Relaxed structures: GaAl4P3As2

One point defect at a time was put into GaAl4P3As2: Al vacancy (next to 2 As and 2 P); As-on-P antisite (next to 4 Al); As interstitial. The perfect cell has 30 atoms. Its lattice was held, and the atoms relaxed.

GaAl4P3As2 (Cm), relaxed in PBE (VASP):
{"group": "Cm", "cell": {"a": 6.854, "b": 19.778, "c": 3.958, "beta": 125.27}, "sites": [["Al", "4b", 0.0075, 0.2035, 0.0076], ["Al", "4b", 0.4892, 0.0999, 0.9893], ["As", "4b", 0.2497, 0.3981, 0.7498], ["Ga", "2a", 0.0066, 0, 0.0065], ["P", "2a", 0.2503, 0, 0.7502], ["P", "4b", 0.25, 0.2002, 0.7501]]}

A neutral Al vacancy (next to 2 As and 2 P) in GaAl4P3As2 (Cm), 30-atom cell, spin-polarized, relaxed in PBE (VASP):
29
Lattice="-3.9577 0 5.5955 7.9155 0 5.5955 -1.9789 9.8889 2.7977" pbc="T T T"
As -0.002 2.014 1.392
Al -2.034 1.98 2.878
Al 2.043 1.972 2.869
P -1.989 0.007 4.215
P -1.979 3.955 4.22
P 1.991 3.961 4.189
As -1.989 7.883 4.188
Ga 3.977 0.035 5.543
Al 3.989 4.007 5.53
Ga 0.024 0.022 5.584
Al 0.031 4.001 5.571
Al 0.009 7.911 5.639
Al -3.96 7.914 5.66
As 3.823 2.015 7.048
P -3.962 5.922 6.992
P 0.009 5.928 6.986
P 3.953 5.916 7
P 0.004 9.88 6.989
As 0.143 2.004 7.053
Al -1.97 5.858 8.336
Al 1.973 5.817 8.379
Al 5.935 5.859 8.353
P 1.964 0.107 9.723
P 1.977 3.873 9.735
As -1.966 7.869 9.786
As 1.968 7.882 9.797
Ga 3.905 0.014 11.113
Al 3.911 4.024 11.114
Al -0.008 7.948 11.298

A neutral As-on-P antisite (next to 4 Al) in GaAl4P3As2 (Cm), 30-atom cell, relaxed in PBE (VASP):
30
Lattice="-3.9577 0 5.5955 7.9155 0 5.5955 -1.9789 9.8889 2.7977" pbc="T T T"
As -0.002 2.01 1.395
Al -1.927 5.862 2.795
Al -1.978 1.978 2.854
Al 1.973 1.97 2.85
P -1.982 0.003 4.188
P 1.98 0.004 4.199
P -1.97 3.949 4.211
P 1.968 3.95 4.184
As -1.97 7.884 4.211
Ga -0.007 0.003 5.55
Al 3.952 3.97 5.522
Al 0.005 4.015 5.563
Al -3.957 7.913 5.657
Al 0.005 7.921 5.664
As 0.001 2.008 6.999
As 3.959 1.997 6.995
P -3.945 5.928 6.993
P -0.012 5.928 6.992
As 3.957 5.933 6.996
Al -1.977 5.863 8.35
Al 1.983 1.982 8.447
Al 1.925 5.864 8.388
Ga 1.984 9.886 8.351
P 1.98 0.023 9.792
P 1.981 3.948 9.794
As -1.989 7.882 9.782
As 1.98 7.887 9.795
Al 3.959 4.023 11.151
Al -0.005 7.975 11.219
Ga 1.98 9.887 13.948

A neutral As interstitial in GaAl4P3As2 (Cm), 30-atom cell, spin-polarized, relaxed in PBE (VASP):
31
Lattice="-3.9577 0 5.5955 7.9155 0 5.5955 -1.9789 9.8889 2.7977" pbc="T T T"
As -0.122 2.076 1.443
Al -1.938 5.901 2.803
Al 1.652 1.875 3.138
P -2.367 0.211 4.025
P 5.9 0.018 4.201
P -2.009 4.026 4.247
As -1.88 7.95 4.175
P 1.911 3.908 4.27
Ga -0.483 1.063 5.181
Al 3.924 4.07 5.513
Al 0.186 7.82 5.497
Ga 7.79 0.097 5.598
Al -0.036 4.021 5.631
Al -3.72 7.996 5.824
As 3.79 2.07 6.907
P 0.333 9.669 6.916
P 0.085 5.945 6.971
P 4.017 5.903 7.047
P -3.913 5.948 7.051
As -0.267 2.192 7.289
As -1.645 8.734 7.77
Al -1.892 5.67 8.302
Al 5.732 2.158 8.364
Al 2.024 5.884 8.379
Al 1.887 1.989 8.455
Ga 2.088 9.835 8.482
P 1.965 3.97 9.8
As -1.66 7.523 9.878
As 2.193 7.841 9.903
Al 3.929 4.08 11.172
Al 0.231 7.89 11.364
